Relaxed structures from a DFT study of Ba on Y's site in Y2O3 (Ia-3)

They can include metastable forms and reference structures, such as a clean host or a free molecule. Learned potentials proposed many of the starting structures, and made any amorphous part.

A periodic cell (BaO96Y63, charge -1), relaxed in r2SCAN:
160
Lattice="-10.6087 -10.6087 0 -10.6087 0 -10.6087 0 -10.6087 -10.6087" pbc="T T T"
O -12.279 -12.097 -19.962
O -14.886 -14.439 -19.83
O -17.284 -16.953 -19.724
Y -13.612 -15.925 -18.562
Y -12.967 -10.577 -18.528
Y -15.904 -13.261 -18.218
Y -10.641 -7.942 -18.208
O -17.286 -14.876 -17.412
O -14.547 -11.65 -17.38
O -9.236 -9.561 -17.428
O -16.953 -19.724 -17.284
O -14.876 -17.413 -17.286
O -11.646 -12.102 -17.234
O -19.724 -17.284 -16.953
O -14.415 -14.535 -16.949
O -12.096 -9.225 -16.89
Y -13.261 -18.218 -15.903
Y -15.911 -15.911 -15.911
Y -18.562 -13.612 -15.925
Y -13.257 -12.912 -15.9
Y -10.604 -10.609 -15.915
Y -7.963 -8.301 -15.923
O -14.44 -19.83 -14.885
O -17.413 -17.286 -14.876
O -12.096 -14.526 -14.867
O -9.103 -11.987 -14.867
O -14.427 -9.224 -14.866
O -11.65 -17.38 -14.547
O -16.95 -14.415 -14.535
O -14.867 -12.096 -14.526
O -9.558 -9.11 -14.535
O -11.655 -6.791 -14.529
O -14.536 -16.95 -14.415
O -19.83 -14.885 -14.439
O -9.224 -14.867 -14.426
O -11.981 -11.646 -14.398
O -6.689 -9.563 -14.425
Y -15.926 -18.562 -13.612
Y -10.604 -13.258 -13.604
Y -18.219 -15.904 -13.26
Y -12.912 -15.9 -13.257
Y -13.604 -10.603 -13.258
Y -8.296 -10.607 -13.262
Y -3.008 -10.577 -13.275
Y -12.917 -5.293 -13.255
Y -10.577 -18.528 -12.966
Y -15.901 -13.257 -12.912
Y -5.293 -13.255 -12.916
Y -10.61 -7.955 -12.922
O -12.097 -19.962 -12.278
O -9.225 -16.891 -12.096
O -14.527 -14.867 -12.096
O -19.963 -12.278 -12.097
O -6.682 -11.659 -12.107
O -17.235 -11.645 -12.102
O -11.987 -9.561 -12.099
O -9.23 -6.35 -12.115
O -11.647 -14.398 -11.981
O -9.561 -12.099 -11.986
O -14.868 -9.102 -11.987
O -4.326 -9.121 -11.992
O -6.351 -6.791 -11.993
O -11.656 -3.789 -11.981
O -6.792 -14.529 -11.654
O -3.79 -11.981 -11.656
O -9.119 -9.231 -11.656
O -12.108 -6.682 -11.659
O -12.103 -17.235 -11.645
O -17.381 -14.547 -11.65
O -14.399 -11.981 -11.646
Y -7.942 -18.209 -10.641
Y -10.609 -15.915 -10.604
Y -13.258 -13.604 -10.603
Y -18.528 -12.967 -10.577
Y -7.955 -12.922 -10.61
Y -15.915 -10.604 -10.608
Y -10.609 -10.609 -10.608
Y -5.303 -10.613 -10.608
Y -13.262 -8.295 -10.607
Y -2.689 -8.251 -10.64
Y -7.96 -7.613 -10.614
Y -10.609 -5.302 -10.613
Y -5.304 -5.304 -10.608
Y -13.275 -3.008 -10.576
O -9.11 -14.535 -9.558
O -12.099 -11.986 -9.561
O -17.428 -9.236 -9.561
O -6.819 -9.236 -9.57
O -14.426 -6.688 -9.563
O -3.837 -6.67 -9.567
O -9.115 -3.983 -9.572
O -9.562 -17.428 -9.236
O -14.867 -14.426 -9.224
O -16.891 -12.096 -9.225
O -6.35 -12.115 -9.23
O -11.656 -9.118 -9.231
O -9.571 -6.819 -9.236
O -11.988 -14.867 -9.102
O -9.231 -11.656 -9.118
O -14.535 -9.558 -9.11
O -3.983 -9.572 -9.114
O -1.256 -8.938 -9.119
O -6.691 -6.35 -9.121
O -11.992 -4.326 -9.121
O -9.12 -1.256 -8.938
Y -10.608 -13.262 -8.295
Y -15.924 -7.962 -8.301
Y -5.317 -7.96 -8.305
Y -10.64 -2.689 -8.251
Y -8.301 -15.924 -7.962
Y -12.922 -10.61 -7.955
Y -7.613 -10.614 -7.959
Y -8.305 -5.317 -7.96
Y -2.999 -5.314 -7.956
Y -18.209 -10.641 -7.941
Y -10.614 -7.959 -7.613
Y -5.292 -2.655 -7.605
O -14.529 -11.654 -6.791
O -9.237 -9.571 -6.819
O -11.993 -6.351 -6.791
O -1.388 -6.331 -6.777
O -6.682 -4.268 -6.802
O -9.563 -14.426 -6.688
O -11.659 -12.107 -6.682
O -6.351 -9.121 -6.691
O -4.268 -6.803 -6.682
O -9.567 -3.837 -6.67
O -6.791 -11.993 -6.351
O -9.122 -6.691 -6.35
O -12.115 -9.23 -6.349
O -3.805 -3.931 -6.341
O -6.778 -1.387 -6.331
Y -13.255 -12.916 -5.293
Y -10.614 -10.608 -5.302
Y -5.304 -10.609 -5.304
Y -7.961 -8.305 -5.317
Y -2.656 -7.605 -5.292
Y -10.609 -5.304 -5.304
Y -5.306 -5.306 -5.306
Y 0 -5.304 -5.304
Y -7.957 -2.999 -5.314
Y -5.304 0 -5.304
O -9.121 -11.992 -4.326
O -6.803 -6.682 -4.268
O -1.493 -3.933 -4.264
O -9.572 -9.115 -3.983
O -6.342 -3.804 -3.931
O -4.264 -1.493 -3.933
O -11.981 -11.656 -3.789
O -6.67 -9.567 -3.837
O -3.931 -6.342 -3.804
Y -10.577 -13.275 -3.008
Y -5.314 -7.957 -2.998
Y -8.251 -10.64 -2.689
Y -7.605 -5.292 -2.655
O -3.933 -4.264 -1.493
O -6.332 -6.778 -1.387
O -8.938 -9.12 -1.255
Y -5.304 -5.304 0
Ba 0.001 0.002 0.002

A periodic cell (BaO48Y31, charge +1, net moment 2 μB), relaxed in HSE06:
80
Lattice="0 0 -10.6087 0 10.6087 0 10.6087 0 0" pbc="T T T"
Y 0.008 5.299 -10.596
Y 5.266 5.295 -10.599
Y 2.691 8.251 -10.597
Y 5.299 10.606 -10.594
Y 7.857 2.398 -10.531
O 3.774 1.365 -9.574
O 1.495 6.622 -9.557
O 6.754 3.955 -9.539
O 8.886 9.15 -9.301
O 1.029 3.775 -9.242
O 6.321 6.768 -9.223
O 4.304 9.122 -9.232
O 6.604 1.077 -9.086
O 9.338 1.633 -9.112
O 3.905 4.248 -9.123
O 9.216 6.368 -9.111
O 1.443 9.387 -9.003
Y 5.245 2.66 -8.276
Y 0.062 7.874 -8.228
Y 2.316 5.266 -7.954
Y 2.99 10.58 -7.954
Y 7.589 5.309 -7.927
Y 8.184 0.146 -7.813
Y 10.578 2.674 -7.595
Y 5.3 7.958 -7.605
O 1.354 1.042 -6.832
O 9.21 4.283 -6.783
O 3.925 6.336 -6.8
O 6.649 9.575 -6.753
O 4.236 1.482 -6.686
O 6.332 3.816 -6.675
O 1.058 6.773 -6.674
O 9.512 9.124 -6.72
O 3.809 9.215 -6.352
O 9.11 1.405 -6.26
O 1.48 3.925 -6.35
O 6.788 6.692 -6.338
Y 0.013 0.006 -5.307
Y 2.644 2.308 -5.329
Y 7.939 3.027 -5.281
Y 5.293 5.306 -5.303
Y 10.605 5.311 -5.313
Y 2.663 7.6 -5.31
Y 7.937 8.295 -5.298
Y 5.256 10.607 -5.309
O 6.75 1.386 -4.288
O 3.804 3.928 -4.264
O 9.111 6.692 -4.27
O 1.477 9.219 -4.318
O 1.047 1.49 -3.982
O 9.571 3.858 -3.941
O 4.269 6.808 -3.921
O 6.332 9.117 -3.922
O 3.921 1.049 -3.831
O 6.675 4.267 -3.806
O 1.388 6.329 -3.836
O 9.227 9.587 -3.77
Y 5.283 2.659 -3.007
Y 0.03 7.929 -3.014
Y 3.017 5.328 -2.661
Y 8.3 5.309 -2.674
Y 2.355 10.571 -2.691
Y 7.521 10.593 -2.727
Y 0.132 2.775 -2.412
Y 5.307 7.946 -2.303
O 9.13 1.305 -1.695
O 1.394 4.335 -1.488
O 6.675 6.323 -1.484
O 1.23 8.954 -1.482
O 3.992 9.569 -1.498
O 6.378 1.496 -1.387
O 4.263 3.817 -1.384
O 9.547 6.787 -1.371
O 1.591 1.465 -1.23
O 9.121 3.886 -1.077
O 3.842 6.677 -1.047
O 6.876 9.232 -1.027
Y 2.659 2.993 -0.023
Y 7.887 7.51 -0.019
Ba 10.589 10.597 -0.014

A periodic cell (BaO48Y31, net moment 1 μB), relaxed in HSE06:
80
Lattice="0 0 -10.6087 0 10.6087 0 10.6087 0 0" pbc="T T T"
Ba 0.005 0.009 -10.597
Y 5.304 0 -10.606
Y 7.912 2.367 -10.586
Y 0.001 5.305 -10.607
Y 5.31 5.301 -10.605
Y 7.936 7.596 -10.574
O 3.783 1.375 -9.554
O 6.766 3.935 -9.55
O 1.481 6.683 -9.54
O 8.949 9.116 -9.347
O 1.047 3.795 -9.236
O 6.328 6.778 -9.212
O 4.247 9.115 -9.216
O 6.621 1.046 -9.102
O 9.359 1.653 -9.107
O 3.925 4.269 -9.119
O 9.214 6.279 -9.105
O 1.428 9.409 -9.019
Y 5.285 2.658 -8.298
Y 10.505 7.872 -8.232
Y 2.304 5.291 -7.954
Y 3.05 0.022 -7.911
Y 8.246 0.028 -7.904
Y 7.588 5.286 -7.934
Y 10.574 2.672 -7.591
Y 5.315 7.952 -7.595
O 1.374 1.034 -6.844
O 9.213 4.277 -6.761
O 3.927 6.345 -6.796
O 6.671 9.561 -6.756
O 4.263 1.485 -6.682
O 6.338 3.803 -6.671
O 1.036 6.773 -6.674
O 9.56 9.107 -6.622
O 9.118 1.386 -6.282
O 1.49 3.927 -6.345
O 6.799 6.684 -6.334
O 3.831 9.228 -6.339
Y 0.001 0.001 -5.297
Y 5.312 0.001 -5.293
Y 2.646 2.311 -5.316
Y 7.96 3.008 -5.279
Y 0.002 5.302 -5.293
Y 5.308 5.304 -5.298
Y 2.654 7.602 -5.313
Y 7.965 8.3 -5.276
O 6.785 1.385 -4.254
O 3.813 3.924 -4.267
O 9.124 6.681 -4.252
O 1.496 9.225 -4.316
O 1.052 1.501 -3.977
O 9.574 3.834 -3.918
O 4.275 6.804 -3.927
O 6.359 9.129 -3.91
O 3.94 1.048 -3.842
O 6.686 4.266 -3.799
O 1.399 6.336 -3.833
O 9.241 9.571 -3.764
Y 5.296 2.655 -3.001
Y 0.035 7.943 -3.007
Y 7.588 -0.001 -2.666
Y 3.019 5.314 -2.667
Y 2.364 10.585 -2.694
Y 8.311 5.319 -2.64
Y 0.075 2.709 -2.35
Y 5.338 7.952 -2.307
O 9.193 1.18 -1.568
O 1.393 4.325 -1.492
O 6.69 6.342 -1.479
O 1.252 8.959 -1.486
O 3.99 9.556 -1.5
O 6.336 1.49 -1.379
O 4.282 3.832 -1.387
O 9.568 6.824 -1.359
O 1.672 1.49 -1.246
O 3.851 6.667 -1.056
O 9.13 3.947 -1.047
O 6.826 9.234 -1.037
Y 2.675 3.017 -0.026
Y 2.714 8.226 -0.044

A periodic cell (BaO48Y31, charge -1), relaxed in HSE06:
80
Lattice="0 0 -10.6087 0 10.6087 0 10.6087 0 0" pbc="T T T"
Y 7.942 7.599 -10.572
Y 2.688 8.249 -10.582
O 3.771 1.367 -9.567
O 6.762 3.93 -9.568
O 1.496 6.624 -9.566
O 8.943 9.119 -9.353
O 1.042 3.773 -9.244
O 6.334 6.768 -9.216
O 4.323 9.11 -9.225
O 6.623 1.045 -9.113
O 9.346 1.668 -9.121
O 3.922 4.26 -9.127
O 9.221 6.284 -9.115
O 1.49 9.348 -8.943
Y 5.278 2.642 -8.312
Y 10.577 7.918 -8.252
Y 2.299 5.28 -7.969
Y 7.596 5.283 -7.957
Y 8.248 0.028 -7.922
Y 3.011 10.569 -7.946
Y 10.569 2.663 -7.6
Y 5.326 7.954 -7.601
O 1.367 1.042 -6.839
O 9.211 4.273 -6.771
O 3.929 6.336 -6.808
O 6.676 9.566 -6.764
O 4.26 1.484 -6.688
O 6.336 3.801 -6.68
O 1.042 6.762 -6.68
O 9.563 9.111 -6.627
O 1.483 3.923 -6.351
O 9.108 1.387 -6.288
O 6.804 6.677 -6.338
O 3.839 9.211 -6.337
Y 10.606 0.002 -5.307
Y 2.641 2.3 -5.332
Y 7.954 3.01 -5.282
Y 5.302 5.303 -5.308
Y 10.607 5.305 -5.307
Y 2.653 7.598 -5.328
Y 7.966 8.308 -5.284
Y 5.303 10.607 -5.305
O 6.767 1.395 -4.277
O 3.801 3.93 -4.275
O 9.123 6.686 -4.261
O 1.494 9.223 -4.328
O 1.044 1.497 -3.987
O 9.566 3.847 -3.933
O 4.272 6.805 -3.934
O 6.348 9.123 -3.925
O 3.929 1.044 -3.849
O 6.676 4.273 -3.806
O 1.395 6.334 -3.843
O 9.24 9.563 -3.775
Y 5.283 2.654 -3.013
Y 0.04 7.944 -3.01
Y 7.598 0.04 -2.668
Y 3.01 5.328 -2.656
Y 2.357 10.577 -2.693
Y 8.306 5.326 -2.643
Y 0.027 2.688 -2.362
Y 5.325 7.967 -2.303
O 9.119 1.257 -1.668
O 1.385 4.323 -1.501
O 6.684 6.349 -1.487
O 1.257 8.944 -1.491
O 3.983 9.564 -1.498
O 6.282 1.496 -1.389
O 4.272 3.839 -1.4
O 9.562 6.836 -1.371
O 1.668 1.491 -1.264
O 9.112 3.984 -1.046
O 3.846 6.677 -1.045
O 6.835 9.241 -1.048
Ba 0.002 0.003 0
Y 5.304 -0.001 -0.001
Y 7.916 2.358 -0.036
Y 2.664 3.011 -0.041
Y 0.001 5.305 -0.004
Y 5.304 5.303 -0.004

A periodic cell (BaO48Y31, net moment 1 μB), relaxed in HSE06:
80
Lattice="0 0 -10.6087 0 10.6087 0 10.6087 0 0" pbc="T T T"
Y 0.023 5.293 -10.584
Y 5.296 5.314 -10.605
Y 7.947 7.583 -10.576
Y 2.681 8.245 -10.59
Y 5.29 10.591 -10.598
Y 7.833 2.346 -10.528
O 3.77 1.362 -9.566
O 1.48 6.616 -9.577
O 6.759 3.938 -9.549
O 8.951 9.119 -9.361
O 1.044 3.762 -9.247
O 6.341 6.773 -9.215
O 4.303 9.104 -9.226
O 6.604 1.044 -9.087
O 9.336 1.644 -9.116
O 3.921 4.258 -9.125
O 9.223 6.27 -9.124
O 1.454 9.373 -8.99
Y 5.252 2.647 -8.283
Y 10.571 7.922 -8.255
Y 2.303 5.279 -7.963
Y 2.99 10.565 -7.953
Y 8.247 0.011 -7.904
Y 7.595 5.295 -7.937
Y 10.57 2.656 -7.598
Y 5.318 7.953 -7.602
O 1.361 1.038 -6.836
O 9.209 4.268 -6.777
O 3.93 6.334 -6.807
O 6.671 9.557 -6.757
O 4.247 1.477 -6.693
O 6.334 3.805 -6.677
O 1.05 6.772 -6.693
O 9.557 9.104 -6.611
O 1.481 3.926 -6.356
O 9.111 1.378 -6.283
O 6.805 6.686 -6.328
O 3.828 9.214 -6.346
Y 5.287 0.002 -5.321
Y 2.654 2.305 -5.348
Y 7.955 3.005 -5.291
Y 5.3 5.304 -5.309
Y 10.606 5.322 -5.332
Y 2.654 7.599 -5.329
Y 7.955 8.308 -5.28
Y 0.004 10.606 -5.304
O 6.755 1.394 -4.277
O 3.803 3.929 -4.267
O 9.114 6.698 -4.257
O 1.488 9.213 -4.318
O 1.072 1.494 -4.004
O 9.583 3.868 -3.952
O 3.936 1.047 -3.851
O 4.28 6.813 -3.932
O 6.349 9.145 -3.915
O 6.679 4.267 -3.815
O 1.395 6.328 -3.847
O 9.245 9.607 -3.706
Y 5.281 2.66 -3.009
Y 0.042 7.931 -3.003
Y 7.534 0.024 -2.697
Y 3.03 5.343 -2.663
Y 8.296 5.321 -2.686
Y 2.374 10.568 -2.701
Y 0.179 2.765 -2.449
Y 5.328 7.958 -2.297
O 9.132 1.449 -1.72
O 1.405 4.346 -1.495
O 6.691 6.337 -1.487
O 1.243 8.95 -1.485
O 3.985 9.559 -1.497
O 6.309 1.484 -1.374
O 4.279 3.84 -1.391
O 9.565 6.753 -1.371
O 1.668 1.495 -1.28
O 9.102 3.828 -1.103
O 3.854 6.682 -1.045
O 6.846 9.243 -1.049
Ba 10.593 0.015 -0.024
Y 2.678 3.002 -0.032

A periodic cell (BaO48Y31, charge +1), relaxed in HSE06:
80
Lattice="0 0 -10.6087 0 10.6087 0 10.6087 0 0" pbc="T T T"
Y 0.002 5.254 -10.593
Y 5.366 5.303 -10.604
Y 7.981 7.653 -10.571
Y 7.851 2.383 -10.51
Y 2.885 8.135 -10.357
Ba 0.368 0.352 -10.189
O 3.741 1.357 -9.552
O 1.505 6.57 -9.578
O 6.778 3.921 -9.53
O 9.063 9.202 -9.435
O 1.043 3.725 -9.231
O 6.366 6.784 -9.209
O 4.407 9.102 -9.185
O 6.575 1.03 -9.119
O 9.281 1.727 -9.06
O 3.957 4.281 -9.098
O 9.22 6.287 -9.133
O 1.605 9.246 -8.926
Y 5.266 2.648 -8.264
Y 10.584 7.898 -8.274
Y 8.244 0.002 -7.936
Y 2.304 5.263 -7.928
Y 7.615 5.288 -7.93
Y 3.066 10.562 -7.877
Y 5.346 7.915 -7.553
Y 10.56 2.701 -7.535
O 1.363 1.017 -6.895
O 3.917 6.331 -6.783
O 6.675 9.551 -6.764
O 4.276 1.468 -6.665
O 6.344 3.785 -6.665
O 9.216 4.294 -6.732
O 1.046 6.759 -6.665
O 9.564 9.099 -6.69
O 9.117 1.373 -6.287
O 1.486 3.925 -6.324
O 6.79 6.638 -6.339
O 3.848 9.204 -6.292
Y 2.674 2.323 -5.349
Y 7.96 2.991 -5.276
Y 0.012 5.317 -5.276
Y 5.303 5.282 -5.292
Y 2.641 7.597 -5.285
Y 7.938 8.281 -5.349
Y 5.322 10.599 -5.285
Y 10.588 10.594 -5.339
O 6.801 1.359 -4.237
O 3.818 3.907 -4.25
O 9.107 6.685 -4.234
O 1.463 9.199 -4.214
O 1.077 1.527 -4.052
O 9.118 9.519 -3.973
O 9.588 3.828 -3.921
O 4.262 6.779 -3.912
O 6.315 9.097 -3.906
O 3.949 1.04 -3.821
O 6.698 4.252 -3.795
O 1.367 6.375 -3.784
Y 10.471 7.99 -3.073
Y 5.327 2.648 -2.994
Y 2.314 0.091 -2.748
Y 3.017 5.318 -2.657
Y 7.587 10.518 -2.71
Y 8.317 5.277 -2.635
Y 0.154 2.711 -2.398
Y 5.286 7.925 -2.289
O 9.671 0.621 -1.853
O 0.011 10.081 -1.889
O 1.403 4.336 -1.493
O 6.719 6.354 -1.487
O 6.455 1.457 -1.394
O 4.343 3.834 -1.38
O 9.616 6.816 -1.366
O 3.672 9.466 -1.396
O 1.788 1.599 -1.302
O 9.153 3.77 -1.089
O 6.718 9.222 -1.057
O 3.872 6.635 -1.009
Y 5.271 0.023 -0.005
Y 2.731 3.077 -0.019

A periodic cell (BaO48Y31, charge +1, net moment 2 μB), relaxed in DD-RSH-CAM:
80
Lattice="0 0 -10.6087 0 10.6087 0 10.6087 0 0" pbc="T T T"
Ba 0.065 0.049 -10.558
Y 5.263 5.293 -10.6
Y 10.606 5.299 -10.595
Y 2.688 8.248 -10.597
Y 5.299 10.604 -10.598
Y 7.857 2.406 -10.526
O 3.774 1.367 -9.573
O 6.747 3.949 -9.538
O 1.487 6.62 -9.546
O 8.857 9.162 -9.336
O 1.03 3.777 -9.239
O 6.32 6.759 -9.226
O 4.302 9.125 -9.23
O 6.602 1.083 -9.09
O 9.319 1.639 -9.097
O 3.903 4.246 -9.128
O 9.206 6.39 -9.117
O 1.46 9.364 -8.978
Y 5.242 2.659 -8.277
Y 0.067 7.87 -8.215
Y 2.313 5.264 -7.953
Y 7.586 5.314 -7.929
Y 3.003 10.576 -7.945
Y 8.179 0.155 -7.793
Y 10.577 2.683 -7.584
Y 5.299 7.955 -7.604
O 1.356 1.045 -6.83
O 9.205 4.287 -6.774
O 3.92 6.338 -6.793
O 4.234 1.474 -6.69
O 6.335 3.822 -6.68
O 1.061 6.764 -6.675
O 9.511 9.14 -6.723
O 6.65 9.575 -6.75
O 3.818 9.209 -6.351
O 9.112 1.414 -6.259
O 1.473 3.923 -6.349
O 6.782 6.694 -6.347
Y 0.007 0.002 -5.307
Y 2.644 2.304 -5.329
Y 7.938 3.031 -5.28
Y 5.295 5.305 -5.304
Y 10.603 5.316 -5.309
Y 2.662 7.598 -5.308
Y 7.95 8.296 -5.309
Y 5.255 10.605 -5.311
O 6.745 1.382 -4.287
O 3.813 3.921 -4.261
O 9.119 6.694 -4.266
O 1.47 9.216 -4.311
O 1.05 1.491 -3.983
O 9.573 3.864 -3.939
O 4.262 6.796 -3.921
O 6.326 9.111 -3.929
O 3.92 1.048 -3.838
O 6.68 4.259 -3.814
O 1.391 6.336 -3.839
O 9.216 9.578 -3.78
Y 5.288 2.654 -3.008
Y 0.027 7.934 -3.008
Y 3.021 5.328 -2.664
Y 8.307 5.298 -2.668
Y 2.35 10.576 -2.695
Y 7.499 10.565 -2.741
Y 0.145 2.795 -2.415
Y 5.295 7.942 -2.305
O 9.15 1.264 -1.724
O 1.4 4.343 -1.483
O 6.669 6.315 -1.485
O 1.219 8.976 -1.471
O 3.983 9.562 -1.492
O 6.399 1.484 -1.391
O 4.265 3.824 -1.389
O 9.538 6.777 -1.378
O 1.606 1.493 -1.251
O 9.135 3.882 -1.077
O 3.843 6.678 -1.048
O 6.852 9.213 -1.041
Y 2.667 3.007 -0.025
Y 7.871 7.49 -0.043

A periodic cell (BaO48Y31, net moment 1 μB), relaxed in DD-RSH-CAM:
80
Lattice="0 0 -10.6087 0 10.6087 0 10.6087 0 0" pbc="T T T"
Y 7.932 7.594 -10.577
O 6.757 3.926 -9.559
O 3.79 1.383 -9.545
O 1.471 6.723 -9.519
O 8.967 9.101 -9.333
O 1.051 3.816 -9.235
O 6.327 6.772 -9.212
O 4.223 9.119 -9.21
O 6.627 1.04 -9.116
O 9.365 1.641 -9.118
O 3.921 4.27 -9.13
O 9.198 6.265 -9.112
O 1.463 9.328 -8.884
Y 5.298 2.661 -8.314
Y 10.451 7.815 -8.192
Y 2.303 5.294 -7.956
Y 3.109 0.042 -7.877
Y 8.245 0.031 -7.908
Y 7.578 5.273 -7.94
Y 10.568 2.676 -7.6
Y 5.319 7.951 -7.59
O 1.385 1.027 -6.864
O 9.213 4.276 -6.758
O 3.922 6.352 -6.79
O 6.677 9.562 -6.752
O 4.277 1.489 -6.676
O 6.34 3.811 -6.679
O 1.034 6.751 -6.664
O 9.549 9.109 -6.619
O 1.485 3.917 -6.354
O 9.129 1.389 -6.291
O 6.795 6.688 -6.341
O 3.855 9.225 -6.325
Y 5.329 0.002 -5.279
Y 2.645 2.311 -5.313
Y 7.959 3.012 -5.279
Y 0.007 5.288 -5.282
Y 5.31 5.307 -5.298
Y 2.657 7.599 -5.308
Y 7.963 8.305 -5.263
Y 0.001 10.607 -5.299
O 6.777 1.398 -4.253
O 3.815 3.923 -4.27
O 9.137 6.685 -4.251
O 1.493 9.224 -4.311
O 1.055 1.492 -3.984
O 9.564 3.843 -3.916
O 4.275 6.797 -3.924
O 6.364 9.137 -3.909
O 3.936 1.05 -3.847
O 6.686 4.268 -3.806
O 1.404 6.341 -3.837
O 9.245 9.566 -3.775
Y 5.292 2.657 -3.003
Y 0.036 7.943 -3.014
Y 7.609 0.037 -2.653
Y 3.016 5.308 -2.67
Y 2.364 10.593 -2.696
Y 8.313 5.327 -2.64
Y 0.037 2.69 -2.349
Y 5.353 7.96 -2.314
O 9.14 1.239 -1.624
O 1.393 4.324 -1.483
O 6.692 6.351 -1.474
O 1.267 8.955 -1.484
O 3.992 9.546 -1.498
O 6.3 1.488 -1.379
O 4.272 3.843 -1.394
O 9.565 6.833 -1.363
O 1.656 1.482 -1.241
O 3.859 6.668 -1.064
O 9.132 3.979 -1.042
O 6.829 9.239 -1.031
Y 2.742 8.209 -0.075
Y 5.306 0.008 -0.005
Y 7.927 2.359 -0.013
Y 2.668 3.021 -0.036
Y 0.003 5.31 -0.01
Y 5.314 5.294 -0.001
Ba 10.584 10.607 -0.023

A periodic cell (BaO48Y31, charge -1), relaxed in DD-RSH-CAM:
80
Lattice="0 0 -10.6087 0 10.6087 0 10.6087 0 0" pbc="T T T"
Y 7.942 7.596 -10.57
Y 2.686 8.25 -10.586
O 3.78 1.371 -9.564
O 6.755 3.928 -9.566
O 1.488 6.625 -9.563
O 8.946 9.111 -9.348
O 1.045 3.782 -9.239
O 6.336 6.76 -9.213
O 4.319 9.117 -9.223
O 6.625 1.048 -9.121
O 9.341 1.664 -9.113
O 3.918 4.257 -9.134
O 9.219 6.287 -9.122
O 1.498 9.343 -8.947
Y 5.279 2.642 -8.315
Y 10.581 7.92 -8.254
Y 2.297 5.282 -7.969
Y 7.595 5.283 -7.957
Y 8.25 0.025 -7.925
Y 3.014 10.568 -7.946
Y 10.568 2.663 -7.597
Y 5.325 7.955 -7.6
O 1.371 1.046 -6.83
O 9.208 4.27 -6.764
O 3.926 6.34 -6.799
O 6.679 9.563 -6.756
O 4.258 1.477 -6.691
O 6.34 3.81 -6.684
O 1.044 6.755 -6.682
O 9.56 9.12 -6.628
O 1.475 3.92 -6.354
O 9.115 1.389 -6.292
O 6.795 6.681 -6.342
O 3.847 9.208 -6.34
Y 10.606 0.002 -5.307
Y 2.641 2.297 -5.332
Y 7.955 3.011 -5.283
Y 5.302 5.303 -5.308
Y 10.607 5.306 -5.307
Y 2.652 7.597 -5.327
Y 7.966 8.31 -5.285
Y 5.302 10.607 -5.305
O 6.759 1.398 -4.275
O 3.81 3.926 -4.271
O 9.13 6.689 -4.258
O 1.487 9.221 -4.324
O 1.047 1.49 -3.986
O 3.927 1.046 -3.856
O 9.563 3.855 -3.931
O 1.398 6.337 -3.851
O 4.268 6.796 -3.93
O 6.351 9.13 -3.922
O 6.68 4.27 -3.816
O 9.235 9.559 -3.784
Y 5.284 2.654 -3.014
Y 0.041 7.944 -3.013
Y 7.595 0.042 -2.668
Y 3.012 5.327 -2.655
Y 2.356 10.581 -2.69
Y 8.309 5.325 -2.643
Y 0.024 2.685 -2.36
Y 5.324 7.967 -2.3
O 9.11 1.262 -1.665
O 1.387 4.319 -1.495
O 6.688 6.353 -1.48
O 1.262 8.947 -1.499
O 3.981 9.562 -1.49
O 6.285 1.489 -1.391
O 4.269 3.847 -1.403
O 9.558 6.827 -1.375
O 1.664 1.499 -1.269
O 6.826 9.236 -1.052
O 9.12 3.982 -1.049
O 3.853 6.68 -1.047
Ba 0.001 0.003 -0.001
Y 5.304 -0.001 -0.001
Y 7.918 2.357 -0.032
Y 2.664 3.014 -0.042
Y 0.001 5.305 -0.004
Y 5.304 5.303 -0.004

A periodic cell (BaO48Y31, charge +1), relaxed in DD-RSH-CAM:
80
Lattice="0 0 -10.6087 0 10.6087 0 10.6087 0 0" pbc="T T T"
Y 0.005 5.255 -10.59
Y 5.358 5.303 -10.603
Y 7.974 7.643 -10.566
Y 7.847 2.39 -10.508
Y 2.891 8.136 -10.35
Ba 0.339 0.324 -10.215
O 1.499 6.576 -9.571
O 3.757 1.361 -9.545
O 6.77 3.921 -9.525
O 9.053 9.188 -9.423
O 1.048 3.74 -9.225
O 6.363 6.776 -9.205
O 4.405 9.107 -9.18
O 6.581 1.038 -9.123
O 9.283 1.719 -9.062
O 3.953 4.274 -9.1
O 9.217 6.289 -9.139
O 1.603 9.248 -8.929
Y 5.266 2.647 -8.261
Y 10.582 7.897 -8.268
Y 8.247 0 -7.933
Y 2.304 5.264 -7.928
Y 7.61 5.289 -7.929
Y 3.063 10.564 -7.875
Y 10.563 2.698 -7.537
Y 5.343 7.917 -7.549
O 1.369 1.022 -6.879
O 3.915 6.333 -6.771
O 6.681 9.547 -6.759
O 4.272 1.465 -6.665
O 6.346 3.794 -6.663
O 9.214 4.287 -6.731
O 1.044 6.752 -6.668
O 9.566 9.111 -6.691
O 9.123 1.376 -6.287
O 1.483 3.923 -6.327
O 6.785 6.645 -6.342
O 3.85 9.201 -6.294
Y 2.676 2.324 -5.345
Y 7.962 2.995 -5.278
Y 0.011 5.313 -5.278
Y 5.305 5.284 -5.287
Y 2.637 7.591 -5.284
Y 7.939 8.286 -5.349
Y 5.32 10.596 -5.285
Y 10.587 10.599 -5.333
O 6.795 1.362 -4.238
O 3.83 3.907 -4.245
O 9.113 6.686 -4.235
O 1.459 9.194 -4.21
O 1.089 1.526 -4.045
O 9.112 9.51 -3.98
O 9.588 3.833 -3.915
O 4.256 6.774 -3.903
O 6.313 9.103 -3.9
O 3.949 1.042 -3.824
O 6.705 4.247 -3.797
O 1.371 6.372 -3.793
Y 10.466 7.989 -3.085
Y 5.33 2.648 -2.997
Y 2.316 0.096 -2.75
Y 3.02 5.314 -2.655
Y 7.586 10.517 -2.716
Y 8.323 5.278 -2.634
Y 0.158 2.713 -2.4
Y 5.286 7.926 -2.281
O 9.682 0.616 -1.902
O 0.008 10.105 -1.934
O 1.406 4.333 -1.488
O 6.721 6.351 -1.48
O 6.464 1.453 -1.395
O 4.337 3.835 -1.382
O 9.614 6.815 -1.369
O 3.668 9.464 -1.385
O 1.778 1.599 -1.297
O 9.162 3.77 -1.093
O 6.715 9.22 -1.06
O 3.877 6.641 -1.009
Y 5.275 0.025 -0.001
Y 2.729 3.073 -0.015
